Relaxed structures: Sc6InN7

Hydrostatic pressure was applied to Sc6InN7. The atoms and the lattice relaxed at each pressure.

Sc6InN7 (Immm), at 3 GPa, relaxed in LDA (VASP):
{"group": "Immm", "cell": {"a": 3.149, "b": 4.443, "c": 21.962}, "sites": [["In", "2a", 0, 0, 0], ["N", "2d", 0, 0.5, 0], ["N", "4j", 0, 0.5, 0.1427], ["N", "4j", 0, 0.5, 0.2847], ["N", "4j", 0, 0.5, 0.4243], ["Sc", "4i", 0, 0, 0.1436], ["Sc", "4i", 0, 0, 0.2854], ["Sc", "4i", 0, 0, 0.4277]]}

Sc6InN7 (Immm), at 6 GPa, relaxed in LDA (VASP):
{"group": "Immm", "cell": {"a": 3.136, "b": 4.424, "c": 21.87}, "sites": [["In", "2a", 0, 0, 0], ["N", "2d", 0, 0.5, 0], ["N", "4j", 0, 0.5, 0.1427], ["N", "4j", 0, 0.5, 0.2847], ["N", "4j", 0, 0.5, 0.4243], ["Sc", "4i", 0, 0, 0.1436], ["Sc", "4i", 0, 0, 0.2854], ["Sc", "4i", 0, 0, 0.4277]]}

Sc6InN7 (Immm), at 9 GPa, relaxed in LDA (VASP):
{"group": "Immm", "cell": {"a": 3.124, "b": 4.407, "c": 21.783}, "sites": [["In", "2a", 0, 0, 0], ["N", "2d", 0, 0.5, 0], ["N", "4j", 0, 0.5, 0.1427], ["N", "4j", 0, 0.5, 0.2847], ["N", "4j", 0, 0.5, 0.4243], ["Sc", "4i", 0, 0, 0.1437], ["Sc", "4i", 0, 0, 0.2854], ["Sc", "4i", 0, 0, 0.4277]]}

Sc6InN7 (Immm), at 12 GPa, relaxed in LDA (VASP):
{"group": "Immm", "cell": {"a": 3.112, "b": 4.39, "c": 21.699}, "sites": [["In", "2a", 0, 0, 0], ["N", "2d", 0, 0.5, 0], ["N", "4j", 0, 0.5, 0.1427], ["N", "4j", 0, 0.5, 0.2847], ["N", "4j", 0, 0.5, 0.4243], ["Sc", "4i", 0, 0, 0.1437], ["Sc", "4i", 0, 0, 0.2855], ["Sc", "4i", 0, 0, 0.4278]]}
